Relaxed structures: Mn2FeCo

Films of Mn2FeCo with (100) faces were cut to different thicknesses. Each has the bulk's composition, and bare surfaces. The in-plane lattice was held at the bulk's, and all atoms relaxed.

The (100) surface of Mn2FeCo (I-4m2), 3.5 Å film, spin-polarized, relaxed in PBEsol:
8
Lattice="6.9566 0 0 0 3.4562 0 0 0 14.7281" pbc="T T F"
Mn 5.562 0 6.007
Mn 3.032 1.728 6.102
Fe 0.258 1.728 6.828
Co 1.583 0 7.089
Co 5.061 1.728 7.639
Fe 3.736 0 7.901
Mn 6.511 0 8.626
Mn 2.083 1.728 8.721

The (100) surface of Mn2FeCo (I-4m2), 5.2 Å film, spin-polarized, relaxed in PBEsol (doubtful):
12
Lattice="6.9566 0 0 0 3.4562 0 0 0 16.4562" pbc="T T F"
Mn 3.311 1.728 6.343
Mn 5.294 0 6.474
Fe 0.076 1.728 6.505
Co 1.708 0 6.597
Fe 3.513 0 8.228
Mn 6.951 0 8.228
Mn 1.807 1.728 8.228
Co 5.211 1.728 8.228
Co 1.708 0 9.859
Mn 5.294 0 9.982
Fe 0.076 1.728 9.951
Mn 3.311 1.728 10.113

The (100) surface of Mn2FeCo (I-4m2), 6.9 Å film, spin-polarized, relaxed in PBEsol (doubtful):
16
Lattice="6.9566 0 0 0 3.4562 0 0 0 18.1843" pbc="T T F"
Mn 5.309 0 6.454
Fe 0.162 1.728 6.478
Mn 3.292 1.728 6.453
Co 1.669 0 6.556
Fe 3.433 0 8.227
Co 5.236 1.728 8.171
Mn 0.064 0 8.326
Mn 1.706 1.728 8.35
Mn 5.184 0 9.834
Mn 3.542 1.728 9.858
Co 1.757 0 10.013
Fe 6.912 1.728 9.957
Co 5.148 1.728 11.629
Fe 3.64 0 11.707
Mn 6.77 0 11.731
Mn 1.83 1.728 11.731
